Relaxed structures: InGa6AlN8

One point defect at a time was put into InGa6AlN8: Al-on-Ga antisite; Cu interstitial. The perfect cell has 32 atoms. Its lattice was held, and the atoms relaxed.

InGa6AlN8 (started in F-43m), relaxed in BEEF-vdW (VASP):
{"group": "I-4m2", "cell": {"a": 6.521, "c": 9.223}, "sites": [["Al", "2b", 0, 0, 0.5], ["Ga", "4f", 0, 0.5, 0.0007], ["Ga", "8h", 0.2495, 0.2505, 0.25], ["In", "2a", 0, 0, 0], ["N", "8i", 0, 0.2439, 0.6219], ["N", "8i", 0, 0.2643, 0.1322]]}

A neutral Al-on-Ga antisite in InGa6AlN8 (F-43m), 32-atom cell, relaxed in r2SCAN (VASP):
32
Lattice="-4.5549 0 -4.5549 -4.5549 0 4.5549 0 9.1097 0" pbc="T T T"
N -3.443 3.432 -3.443
N -3.351 7.908 -3.351
Ga -4.567 2.266 -2.279
Ga -2.277 4.561 -2.277
Ga -4.556 6.843 -2.277
Ga -2.277 9.105 -2.277
N -5.761 3.348 -1.206
N -3.353 5.768 -1.202
N -1.204 7.908 -1.204
N -3.441 1.112 -1.114
N -1.111 3.432 -1.111
N -5.697 8.031 -1.142
In 0 0.008 0
Ga -6.834 2.266 -0.012
Ga -2.276 2.266 0.012
In -4.555 4.552 0
Al 0 4.554 0
Ga -6.832 6.843 -0.001
Ga -2.278 6.843 0.001
Al -4.555 9.108 0
N -5.669 1.112 1.114
N -1.114 5.67 1.114
N -3.413 8.031 1.142
N -1.232 1.168 1.232
N -3.349 3.348 1.206
N -5.757 5.768 1.202
Al -2.277 0.007 2.277
Ga -4.543 2.266 2.279
Ga -2.277 4.551 2.277
Ga -4.554 6.843 2.277
N -3.322 1.168 3.322
N -3.441 5.67 3.441

A neutral Al-on-Ga antisite in InGa6AlN8 (F-43m), 32-atom cell, relaxed in PBEsol (VASP):
32
Lattice="-4.5467 0 -4.5467 -4.5467 0 4.5467 0 9.0935 0" pbc="T T T"
N -3.434 3.424 -3.434
N -3.344 7.893 -3.344
Ga -4.557 2.264 -2.275
Ga -2.273 4.551 -2.273
Ga -4.549 6.829 -2.273
Ga -2.273 9.09 -2.273
N -5.751 3.342 -1.204
N -3.346 5.757 -1.201
N -1.202 7.893 -1.202
N -3.431 1.114 -1.115
N -1.113 3.424 -1.113
N -5.686 8.009 -1.14
In 0 0.008 0
Ga -6.821 2.264 -0.01
Ga -2.272 2.264 0.01
In -4.547 4.544 0
Al 0 4.546 0
Ga -6.82 6.829 -0.002
Ga -2.274 6.829 0.002
Al -4.547 9.091 0
N -5.662 1.114 1.115
N -1.115 5.663 1.115
N -3.407 8.009 1.14
N -1.228 1.172 1.228
N -3.342 3.342 1.204
N -5.748 5.757 1.201
Al -2.273 0.004 2.273
Ga -4.536 2.264 2.275
Ga -2.273 4.544 2.273
Ga -4.545 6.829 2.273
N -3.319 1.172 3.319
N -3.431 5.663 3.431

A neutral Al-on-Ga antisite in InGa6AlN8 (F-43m), 32-atom cell, relaxed in BEEF-vdW (VASP):
32
Lattice="-4.6114 0 -4.6114 -4.6114 0 4.6114 0 9.2228 0" pbc="T T T"
N -3.49 3.477 -3.49
N -3.393 8.007 -3.393
Ga -4.625 2.292 -2.307
Ga -2.306 4.62 -2.306
Ga -4.613 6.929 -2.306
Ga -2.306 9.216 -2.306
N -5.831 3.39 -1.22
N -3.396 5.841 -1.215
N -1.218 8.007 -1.218
N -5.768 8.139 -1.157
N -3.486 1.122 -1.125
N -1.122 3.477 -1.122
In 0 0.009 0
Ga -6.919 2.292 -0.014
Ga -2.304 2.292 0.014
In -4.611 4.609 0
Al 0 4.611 0
Ga -6.917 6.929 -0.002
Ga -2.306 6.929 0.002
Al -4.611 9.221 0
N -5.736 1.122 1.125
N -1.125 5.737 1.125
N -1.25 1.178 1.25
N -3.391 3.39 1.22
N -5.827 5.841 1.215
N -3.455 8.139 1.157
Al -2.306 0.007 2.306
Ga -4.597 2.292 2.307
Ga -2.306 4.606 2.306
Ga -4.609 6.929 2.306
N -3.362 1.178 3.362
N -3.486 5.737 3.486

A neutral Cu interstitial in InGa6AlN8 (F-43m), 32-atom cell, spin-polarized, relaxed in r2SCAN (VASP):
{"group": "P-4m2", "cell": {"a": 6.442, "c": 9.11}, "sites": [["Al", "2g", 0, 0.5, 0.7549], ["Cu", "1c", 0.5, 0.5, 0.5], ["Ga", "2e", 0, 0, 0.2442], ["Ga", "2f", 0.5, 0.5, 0.2349], ["Ga", "4h", 0.2485, 0.2485, 0], ["Ga", "4i", 0.2381, 0.2381, 0.5], ["In", "2g", 0, 0.5, 0.2504], ["N", "4j", 0, 0.2318, 0.3776], ["N", "4j", 0, 0.255, 0.8741], ["N", "4k", 0.2371, 0.5, 0.6326], ["N", "4k", 0.26, 0.5, 0.1141]]}

A neutral Cu interstitial in InGa6AlN8 (F-43m), 32-atom cell, spin-polarized, relaxed in PBEsol (VASP):
{"group": "P-4m2", "cell": {"a": 6.43, "c": 9.093}, "sites": [["Al", "2g", 0, 0.5, 0.7546], ["Cu", "1c", 0.5, 0.5, 0.5], ["Ga", "2e", 0, 0, 0.2439], ["Ga", "2f", 0.5, 0.5, 0.2346], ["Ga", "4h", 0.2482, 0.2482, 0], ["Ga", "4i", 0.2377, 0.2377, 0.5], ["In", "2g", 0, 0.5, 0.2503], ["N", "4j", 0, 0.2316, 0.3774], ["N", "4j", 0, 0.2544, 0.8743], ["N", "4k", 0.2379, 0.5, 0.632], ["N", "4k", 0.26, 0.5, 0.1138]]}

A neutral Cu interstitial in InGa6AlN8 (F-43m), 32-atom cell, spin-polarized, relaxed in BEEF-vdW (VASP):
{"group": "P-4m2", "cell": {"a": 6.521, "c": 9.223}, "sites": [["Al", "2g", 0, 0.5, 0.7551], ["Cu", "1c", 0.5, 0.5, 0.5], ["Ga", "2e", 0, 0, 0.2443], ["Ga", "2f", 0.5, 0.5, 0.2348], ["Ga", "4h", 0.2485, 0.2485, 0], ["Ga", "4i", 0.2378, 0.2378, 0.5], ["In", "2g", 0, 0.5, 0.2504], ["N", "4j", 0, 0.232, 0.3776], ["N", "4j", 0, 0.2556, 0.8738], ["N", "4k", 0.236, 0.5, 0.633], ["N", "4k", 0.2599, 0.5, 0.1142]]}
